Monoclinic CuInSi2O6 from first principles

This crystal was derived from CuAlSi2O6 (C2/c; itself made from FeGeO3 by substitution) by replacing Al by In.

The geometry is from PBEsol (VASP, 520 eV cutoff) under symmetry constraints. Single-point runs followed with the hybrid HSE06 (VASP), LDA+U (GPAW; U = 5.0 eV on Cu 3d) and rSCAN (GPAW).

Computing times, on virtual CPUs of a shared server
Method | k-points | One run
PBEsol (VASP) | 3×3×4 | not given
LDA+U (GPAW) | 3×3×4 | 12 min on 2 CPUs
rSCAN (GPAW) | 3×3×4 | 15 min on 8 CPUs
HSE06 (VASP) | 2×2×3 | not given
One run is the wall time to compute the 20-atom cell from scratch, at fixed geometry with those k-points, plus any analysis of its bands, orbitals and charges, which differs between methods.

data_CuInSi2O6
_symmetry_space_group_name_H-M 'C2/c'
_symmetry_Int_Tables_number 15
_cell_length_a 11.013
_cell_length_b 11.291
_cell_length_c 5.227
_cell_angle_alpha 90
_cell_angle_beta 117.96
_cell_angle_gamma 90
loop_
_atom_site_label
_atom_site_fract_x
_atom_site_fract_y
_atom_site_fract_z
O1 0.1107 0.1052 0.6458
O2 0.1339 0.3036 0.128
O3 0.3122 0.0223 0.1401
In1 0 0.2323 0.75
Si1 0.2225 0.423 0.1768
Cu1 0 0.0934 0.25

In has 4 O at 2.00 to 2.11 Å; Si has 4 O at 1.61 to 1.66 Å.

Property | Method and value
Band gap (eV) | PBEsol gives 1.32, HSE06 gives 2.84, LDA+U gives 1.63, rSCAN gives 1.57
Formation energy (eV/atom) | PBEsol gives −2.082
Volume per atom (Å³) | PBEsol gives 14.35
Harmonic-mean electron mass (m_e) | PBEsol gives 0.766
Harmonic-mean hole mass (m_e) | PBEsol gives 4.63

In PBEsol the gap is indirect; the valence edge is mainly Cu d. Local-orbital PBE in the program SIESTA has no result, as its relaxation didn't settle in 14 steps. The machine-learned potential MACE-MPA-0 has no result, as it relaxes the crystal to another structure.